Crystal record: PdNi4In (F-43m)

The starting structure is a calculated one from the Alexandria database (agm001181833).

Our DFT code relaxed the cell in r2SCAN, with our DFT code's soft PAW datasets, plane waves to 500 eV, Gaussian smearing of 0.1 eV. A copy was also relaxed with PBEsol (our DFT code), the machine-learned potential MACE-MPA-0 and the hybrid HSE06 (our DFT code).

Computing times, on virtual CPUs of a shared AMD EPYC server
Method | k-points | One run
r2SCAN (our DFT code) | 9×9×9 | 33 s on 1 CPU
r2SCAN (VASP) | 9×9×9 | not given
PBEsol (our DFT code) | 9×9×9 | 21 s on 1 CPU
SCAN (VASP) | 9×9×9 | not given
HSE06 (our DFT code) | 9×9×9 | 35 s on 8 CPUs
MACE-MPA-0 | n/a | under 1 s on 1 CPU
One run is the wall time to compute the 6-atom cell from scratch, at fixed geometry with those k-points, plus any analysis of its bands, orbitals and charges, which differs between methods.

The properties listed below are for a state with no moment on Ni. HSE06 tends to make a metal's bands too wide and its moments too large, so a GGA is often nearer to measurement. The density of states is a broadened average over interpolated bands, and can be 20% or more from the value at the Fermi level itself. The k-mesh alone can make changes of about 3% in the density of states, so its trend here is hardly resolved.

Method | Formation energy (eV/atom) | Bulk modulus (GPa) | Density of states within 0.4 eV of E_F (states/eV per atom) | Shear modulus (GPa)
r2SCAN | −0.055 | n/a | 1.08 | n/a
PBEsol | −0.088 | 193 | 1.18 | 69
MACE-MPA-0 | −0.075 | 158 | n/a | 56
HSE06 | −0.011 | 176 | 0.63 | n/a

At 0 K, PBEsol finds no imaginary vibration at the zone centre.

The crystal is cubic (F-43m). Its primitive cell in fractional coordinates:
a, b, c = 4.748, 4.748, 4.748 Å; α, β, γ = 60°, 60°, 60°
Ni 0.3746 0.8762 0.3746
Ni 0.3746 0.3746 0.8762
Ni 0.3746 0.3746 0.3746
Ni 0.8762 0.3746 0.3746
Pd 0 0 0
In 0.75 0.75 0.75